Relaxed structures: Mg3Cd

In Mg3Cd, a fraction x of the Cd atoms was replaced by In. Every composition used one cell of 8 atoms with 2 of these sites, and the atoms and the lattice relaxed.

Mg3Cd (P63/mmc), relaxed in r2SCAN (VASP):
{"group": "P6_3/mmc", "cell": {"a": 6.246, "c": 5.037}, "sites": [["Cd", "2c", "1/3", "2/3", 0.25], ["Mg", "6h", 0.168, 0.3361, 0.75]]}

Mg3Cd (P63/mmc), relaxed in SCAN (VASP):
{"group": "P6_3/mmc", "cell": {"a": 6.207, "c": 5.015}, "sites": [["Cd", "2c", "1/3", "2/3", 0.25], ["Mg", "6h", 0.1693, 0.3386, 0.75]]}

Mg6CdIn (P-6m2), relaxed in r2SCAN (VASP):
{"group": "P-6m2", "cell": {"a": 6.308, "c": 5.03}, "sites": [["Cd", "1c", "1/3", "2/3", 0], ["In", "1f", "2/3", "1/3", 0.5], ["Mg", "3j", 0.3324, 0.1662, 0], ["Mg", "3k", 0.1685, 0.337, 0.5]]}

Mg6CdIn (P-6m2), relaxed in PBEsol (VASP):
{"group": "P-6m2", "cell": {"a": 6.306, "c": 5.019}, "sites": [["Cd", "1c", "1/3", "2/3", 0], ["In", "1f", "2/3", "1/3", 0.5], ["Mg", "3j", 0.3329, 0.1664, 0], ["Mg", "3k", 0.1688, 0.3376, 0.5]]}

Mg6CdIn (P-6m2), relaxed in SCAN (VASP):
{"group": "P-6m2", "cell": {"a": 6.284, "c": 5.011}, "sites": [["Cd", "1c", "1/3", "2/3", 0], ["In", "1f", "2/3", "1/3", 0.5], ["Mg", "3j", 0.3347, 0.1674, 0], ["Mg", "3k", 0.1701, 0.3402, 0.5]]}

Mg3In (P63/mmc), relaxed in SCAN (VASP):
{"group": "P6_3/mmc", "cell": {"a": 6.299, "c": 5.098}, "sites": [["In", "2c", "1/3", "2/3", 0.25], ["Mg", "6h", 0.1672, 0.3345, 0.75]]}
